Relaxed structures: NbWMoSe6

In NbWMoSe6, one Se atom in 18 (site 3 of 6) was replaced by N, As or Bi. All runs used one cell of 27 atoms, in which the atoms and the lattice relaxed.

N substituting for Se (site 3 of 6) in NbWMoSe6 (Cm), 1 in 18, relaxed in r2SCAN+D3(BJ):
27
Lattice="6.486 -5.0051 0.0706 6.486 5.0051 0.0706 -5.2803 0 8.5283" pbc="T T T"
Mo 6.659 -3.337 1.037
Mo 6.682 0.002 1.037
Mo 6.682 3.335 1.037
Se 1.93 0.035 1.731
Se 8.451 1.668 1.73
Se 8.416 -1.703 1.801
Se 5.167 -1.662 2.197
Se 5.178 1.668 2.19
Se 5.167 4.999 2.197
W 0.532 0.125 3.84
W 7.074 1.668 3.826
W 7.018 -1.793 3.91
Se 2.306 -1.601 4.508
Se 8.792 -0.067 4.579
N 1.536 1.668 4.601
Se 5.579 0.004 5.028
Se 5.579 3.333 5.028
Se 5.298 -3.337 5.061
Nb 0.958 1.668 6.556
Nb 0.997 -1.636 6.738
Nb 7.483 -0.033 6.808
Se 2.786 0.028 7.41
Se 2.786 3.309 7.41
Se 2.78 -3.337 7.452
Se -0.539 -3.337 7.906
Se -0.536 0.019 7.909
Se -0.536 3.318 7.909

N substituting for Se (site 3 of 6) in NbWMoSe6 (Cm), 1 in 18, relaxed in rVV10:
27
Lattice="6.5465 -5.0821 0.0793 6.5465 5.0821 0.0793 -5.3194 0 8.6498" pbc="T T T"
Mo 6.722 -3.388 1.062
Mo 6.748 0.004 1.062
Mo 6.748 3.384 1.062
Se 8.518 -1.729 1.832
Se 1.972 0.035 1.752
Se 8.55 1.694 1.772
Se 5.197 -1.685 2.235
Se 5.215 1.694 2.242
Se 11.743 -0.009 2.314
W 0.541 0.126 3.887
W 7.152 1.694 3.912
W 7.088 -1.821 3.967
Se 2.356 -1.615 4.578
Se 8.903 -0.079 4.657
N 1.539 1.694 4.682
Se 5.328 -3.388 5.147
Se 5.618 -0.002 5.115
Se 5.618 3.39 5.115
Nb 0.979 1.694 6.661
Nb 1.016 -1.682 6.83
Nb 7.562 -0.012 6.909
Se 2.831 0.025 7.517
Se 2.831 3.363 7.517
Se 2.84 -3.388 7.566
Se -0.538 0.014 8.025
Se -0.538 3.374 8.025
Se 5.99 1.694 8.108

As substituting for Se (site 3 of 6) in NbWMoSe6 (Cm), 1 in 18, relaxed in r2SCAN+D3(BJ):
27
Lattice="6.4149 -5.0389 0.1019 6.4149 5.0389 0.1019 -5.1812 0 8.5696" pbc="T T T"
Mo 6.552 -3.359 1.084
Mo 6.55 0 1.093
Mo 6.55 3.359 1.093
Se 1.899 0.002 1.681
Se 8.313 -1.682 1.783
Se 8.309 1.68 1.792
Se 5.049 -1.685 2.246
Se 11.464 0.006 2.348
Se 5.052 1.68 2.267
W 0.547 0.011 3.788
W 6.962 -1.691 3.89
W 6.959 1.68 3.907
Se 2.298 -1.673 4.55
As 2.285 1.68 4.55
Se 8.712 -0.007 4.652
Se 5.486 -3.359 5.116
Se 5.481 0.004 5.111
Se 5.481 3.356 5.111
Nb 0.978 -1.683 6.776
Nb 0.994 1.68 6.79
Nb 7.393 0.003 6.878
Se 2.767 -3.359 7.52
Se 2.766 -0.008 7.527
Se 2.766 3.367 7.527
Se -0.55 -0.003 7.983
Se 5.865 -1.677 8.085
Se 5.865 1.68 8.081

As substituting for Se (site 3 of 6) in NbWMoSe6 (Cm), 1 in 18, relaxed in rVV10:
27
Lattice="6.4847 -5.1186 0.1043 6.4847 5.1186 0.1043 -5.2364 0 8.702" pbc="T T T"
Mo 6.624 -3.412 1.101
Mo 6.621 0 1.109
Mo 6.621 3.413 1.109
Se 1.933 0.003 1.71
Se 8.417 -1.709 1.815
Se 8.415 1.706 1.817
Se 5.093 -1.713 2.285
Se 5.091 1.706 2.301
Se 11.577 0.007 2.39
W 0.556 0.015 3.857
W 7.041 -1.722 3.962
W 7.034 1.706 3.963
Se 2.338 -1.703 4.621
As 2.338 1.706 4.621
Se 8.823 -0.004 4.725
Se 5.529 -3.412 5.202
Se 5.527 0.006 5.193
Se 5.527 3.406 5.193
Nb 0.989 -1.699 6.878
Nb 1.001 1.706 6.894
Nb 7.473 -0.007 6.983
Se 2.805 -3.412 7.63
Se 2.81 -0.004 7.641
Se 2.81 3.416 7.641
Se -0.571 -0.001 8.107
Se 5.913 -1.705 8.211
Se 5.922 1.706 8.202

Bi substituting for Se (site 3 of 6) in NbWMoSe6 (Cm), 1 in 18, relaxed in r2SCAN+D3(BJ):
27
Lattice="6.6321 -5.0166 0.0726 6.6321 5.0166 0.0726 -5.3968 0 8.5376" pbc="T T T"
Mo 6.762 -0.021 1.043
Mo 6.762 3.365 1.043
Mo 6.759 -3.344 1.09
Se 1.899 0.018 1.687
Se 8.518 1.672 1.74
Se 8.531 -1.69 1.759
Se 5.239 -1.671 2.223
Se 5.288 1.672 2.198
Se 11.872 -0.001 2.296
W 0.507 0.059 3.805
W 7.139 -1.731 3.877
W 7.174 1.672 3.856
Se 2.297 -1.655 4.515
Bi 2.832 1.672 4.466
Se 8.929 -0.018 4.587
Se 5.683 -0.009 5.042
Se 5.683 3.354 5.042
Se 5.621 -3.344 5.074
Nb 0.958 -1.624 6.709
Nb 0.902 1.672 6.702
Nb 7.59 -0.048 6.781
Se 2.765 0.016 7.445
Se 2.765 3.329 7.445
Se 2.736 -3.344 7.465
Se -0.54 -3.344 7.924
Se -0.602 0.007 7.941
Se 6.03 -1.68 8.013

Bi substituting for Se (site 3 of 6) in NbWMoSe6 (Cm), 1 in 18, relaxed in rVV10:
27
Lattice="6.7051 -5.0992 0.0798 6.7051 5.0992 0.0798 -5.4483 0 8.6684" pbc="T T T"
Mo 6.838 -3.399 1.116
Mo 6.836 -0.025 1.062
Mo 6.836 3.425 1.062
Se 1.937 0.016 1.713
Se 8.642 -1.716 1.793
Se 8.625 1.7 1.772
Se 5.338 1.7 2.234
Se 5.283 -1.7 2.264
Se 11.988 0 2.344
W 7.219 -1.756 3.946
W 0.514 0.056 3.866
W 7.258 1.7 3.925
Bi 2.878 1.7 4.54
Se 2.339 -1.684 4.587
Se 9.044 -0.016 4.667
Se 5.739 -0.01 5.135
Se 5.739 3.409 5.135
Se 5.671 -3.399 5.163
Nb 0.977 -1.648 6.819
Nb 0.916 1.7 6.808
Nb 7.682 -0.052 6.899
Se 2.785 -3.399 7.581
Se 2.816 0.016 7.564
Se 2.816 3.384 7.564
Se -0.546 -3.399 8.051
Se 6.089 -1.706 8.146
Se -0.616 0.007 8.066
